Tetragonal WMoGe from first principles

This crystal was modelled from WMoC (I-4m2; itself made from Mo2N by substitution) by replacing C by Ge.

Method
PBEsol: plane-wave DFT (our DFT code), gave the structure
SevenNet-l3i5: machine-learned potential, relaxed for itself

Computing times, on virtual CPUs of a shared Intel Xeon (Granite Rapids) server
Method | k-points | One run
PBEsol (our DFT code) | 10×10×10 | 96 s on 1 CPU
r2SCAN (VASP) | 10×10×10 | not given
SevenNet-l3i5 | n/a | under 1 s on 1 CPU
One run is the wall time to compute the 6-atom cell from scratch, at fixed geometry with those k-points, plus any analysis of its bands, orbitals and charges, which differs between methods.

A machine-learned potential finds that this structure, once disturbed, distorts and gains at least 509 meV per atom. The plasma energy is the unscreened one, from the bands' slopes on the Fermi surface, which was sampled on a fine grid of its own, and not on the k-mesh. It is not the plasmon's energy, which is shifted by transitions between bands. Among metals that have been measured, Drude fits to optical data mostly come within 10% of such values for simple and noble metals. They are up to about 40% lower for transition metals and their compounds, and lower still for strongly correlated ones. The mean over directions is a root mean square. Spin-orbit coupling can matter with W: in tests on metals with 5d elements, it lowered the plasma energy by 5% typically and 17% at most. The product ρλ of resistivity and mean free path follows from the Fermi surface alone, which was sampled on a fine grid of its own, and not on the k-mesh. It assumes one mean free path λ for all electrons, and gives neither ρ nor λ by itself. The smaller it is, the less resistivity a thin film's or wire's surfaces add. As a guide to real films it is rough: among metals that have been measured, fits to resistivity against thickness match it for some, and are larger for most, at times tenfold. The mean over directions is a harmonic one. Spin-orbit coupling can matter with W: in tests on W and Pt, it raised ρλ by 10 to 25%.

Structure
data_WMoGe
_symmetry_space_group_name_H-M 'I-4m2'
_symmetry_Int_Tables_number 119
_cell_length_a 5.032
_cell_length_b 5.032
_cell_length_c 7.886
_cell_angle_alpha 90
_cell_angle_beta 90
_cell_angle_gamma 90
loop_
_atom_site_label
_atom_site_fract_x
_atom_site_fract_y
_atom_site_fract_z
Ge1 0.5 0 0.25
Ge2 0 0 0.5
Mo1 0 0 0.1575
W1 0 0.5 0.0889

Properties
Property | Method and value
Formation energy (eV/atom) | PBEsol gives 0.687, SevenNet-l3i5 gives 0.545
Volume per atom (Å³) | PBEsol gives 16.64, SevenNet-l3i5 gives 17.04
Drude plasma energy (mean over directions), in eV | PBEsol gives 4.82
Resistivity times mean free path, ρλ (mean over directions), in 10⁻¹⁶ Ω m² | PBEsol gives 10.93

It has no band gap in PBEsol, and the states at the Fermi level are mainly Mo d and W d.

Stability
At 0 K, PBEsol finds it unstable, with imaginary vibration at the zone centre (down to 112i cm⁻¹). In PBEsol it is unstable against its elements.